Trigonal BiInAsP from first principles

BiInAsP was built from BiSbAs2 (R3m) by replacing Sb by In, then making a 1 + 1 superlattice of As and P (0001) planes (on the ordered crystal's own axes).

PBEsol: plane-wave DFT (VASP), gave the structure
HSE06: hybrid DFT (VASP), at the PBEsol geometry
PET-OMAD-S: machine-learned potential, relaxed for itself
r2SCAN: meta-GGA DFT (VASP), at the PBEsol geometry

Computing times, on virtual CPUs of a shared Intel Xeon server
Method | k-points | One run
PBEsol (VASP) | 11×11×11 | 1.8 min on 2 CPUs
r2SCAN (VASP) | 11×11×11 | 3.9 min on 2 CPUs
mTASK (VASP) | 11×11×11 | 18 min on 2 CPUs
HSE06 (VASP) | 10×10×10 | 45 min on 16 CPUs
PET-OMAD-S | n/a | under 1 s on 1 CPU
One run is the wall time to compute the 4-atom cell from scratch, at fixed geometry with those k-points, plus any analysis of its bands, orbitals and charges, which differs between methods. HSE06 (VASP) takes its exact exchange from every second k-point along each axis.

A machine-learned potential finds that this structure, once disturbed, distorts and gains at least 78 meV per atom. The formation energy's elemental references include orthorhombic P. HSE06 tends to make a metal's bands too wide and its moments too large, so a GGA is often nearer to measurement. The density of states is a broadened average over interpolated bands, and can be 20% or more from the value at the Fermi level itself.

The crystal is trigonal (R3m). Its primitive cell in extended XYZ format, in Å:
4
Lattice="3.9431 0 0 -1.9715 3.4148 0 1.9715 -1.1383 6.966" pbc="T T T"
P 1.972 1.138 5.354
As 0 2.277 2.18
In 3.943 0 3.977
Bi 3.943 0 0.314

Formation energy (eV/atom): PBEsol gives 0.071, PET-OMAD-S gives 0.059
Volume per atom (Å³): PBEsol gives 23.45, PET-OMAD-S gives 23.47
Bulk modulus (GPa): PET-OMAD-S gives 62
Density of states within 0.4 eV of E_F (states/eV per atom): PBEsol gives 0.42, HSE06 gives 0.29, r2SCAN gives 0.35

It has no band gap in PBEsol. It has none in HSE06 either.

At 0 K, PET-OMAD-S finds no imaginary vibration in a supercell of 16 atoms. In PBEsol it is unstable against its elements.